Relaxed structures: Ti2VPd9

One point defect at a time was put into Ti2VPd9: V-on-Ti antisite; Pd-on-V antisite. The perfect cell has 48 atoms. Its lattice was held, and the atoms relaxed.

A neutral V-on-Ti antisite in Ti2VPd9 (P4/mmm), 48-atom cell, spin-polarized, relaxed in r2SCAN:
{"group": "I4mm", "cell": {"a": 7.782, "c": 23.358}, "sites": [["Pd", "8c", 0.2489, 0.2489, 0.4999], ["Pd", "8c", 0.2499, 0.2499, 0.333], ["Pd", "8c", 0.25, 0.25, 0.667], ["Pd", "8d", 0, 0.2495, 0.5844], ["Pd", "8d", 0, 0.2496, 0.7499], ["Pd", "8d", 0, 0.2503, 0.9159], ["Pd", "8d", 0, 0.2505, 0.4158], ["Pd", "8d", 0, 0.2506, 0.2501], ["Pd", "8d", 0, 0.2523, 0.0838], ["Ti", "2a", 0, 0, 0.3341], ["Ti", "2a", 0, 0, 0.6662], ["Ti", "2a", 0, 0, 0.8354], ["Ti", "4b", 0, 0.5, 0.1661], ["Ti", "4b", 0, 0.5, 0.3334], ["V", "2a", 0, 0, 0], ["V", "2a", 0, 0, 0.1636], ["V", "2a", 0, 0, 0.4997], ["V", "4b", 0, 0.5, 0.0012]]}

A neutral V-on-Ti antisite in Ti2VPd9 (P4/mmm), 48-atom cell, spin-polarized, relaxed in PBEsol:
{"group": "I4mm", "cell": {"a": 7.716, "c": 23.169}, "sites": [["Pd", "8c", 0.2495, 0.2495, 0.1665], ["Pd", "8c", 0.2497, 0.2497, 0.3335], ["Pd", "8c", 0.2498, 0.2498, 0.5], ["Pd", "8d", 0, 0.2493, 0.5832], ["Pd", "8d", 0, 0.2497, 0.7499], ["Pd", "8d", 0, 0.2499, 0.4171], ["Pd", "8d", 0, 0.2499, 0.9167], ["Pd", "8d", 0, 0.2499, 0.25], ["Pd", "8d", 0, 0.2509, 0.0833], ["Ti", "2a", 0, 0, 0.3339], ["Ti", "2a", 0, 0, 0.6663], ["Ti", "2a", 0, 0, 0.8348], ["Ti", "4b", 0, 0.5, 0.1663], ["Ti", "4b", 0, 0.5, 0.3332], ["V", "2a", 0, 0, 0.1643], ["V", "2a", 0, 0, 0.4996], ["V", "2a", 0, 0, 0.9998], ["V", "4b", 0, 0.5, 0.0009]]}

A neutral Pd-on-V antisite in Ti2VPd9 (P4/mmm), 48-atom cell, spin-polarized, relaxed in r2SCAN:
{"group": "I4/mmm", "cell": {"a": 7.782, "c": 23.358}, "sites": [["Pd", "2a", 0, 0, 0], ["Pd", "8h", 0.2457, 0.2457, 0.5], ["Pd", "16m", 0.2497, 0.2497, 0.1672], ["Pd", "16n", 0, 0.2485, 0.4157], ["Pd", "16n", 0, 0.2499, 0.2502], ["Pd", "16n", 0, 0.254, 0.0847], ["Ti", "4e", 0, 0, 0.1664], ["Ti", "4e", 0, 0, 0.3326], ["Ti", "8g", 0, 0.5, 0.1637], ["V", "2b", 0, 0, 0.5], ["V", "4c", 0, 0.5, 0]]}

A neutral Pd-on-V antisite in Ti2VPd9 (P4/mmm), 48-atom cell, spin-polarized, relaxed in PBEsol:
{"group": "I4/mmm", "cell": {"a": 7.716, "c": 23.169}, "sites": [["Pd", "2a", 0, 0, 0], ["Pd", "8h", 0.2456, 0.2456, 0.5], ["Pd", "16m", 0.2493, 0.2493, 0.3333], ["Pd", "16n", 0, 0.2478, 0.4172], ["Pd", "16n", 0, 0.2499, 0.25], ["Pd", "16n", 0, 0.2551, 0.0842], ["Ti", "4e", 0, 0, 0.166], ["Ti", "4e", 0, 0, 0.3322], ["Ti", "8g", 0, 0.5, 0.1641], ["V", "2b", 0, 0, 0.5], ["V", "4c", 0, 0.5, 0]]}
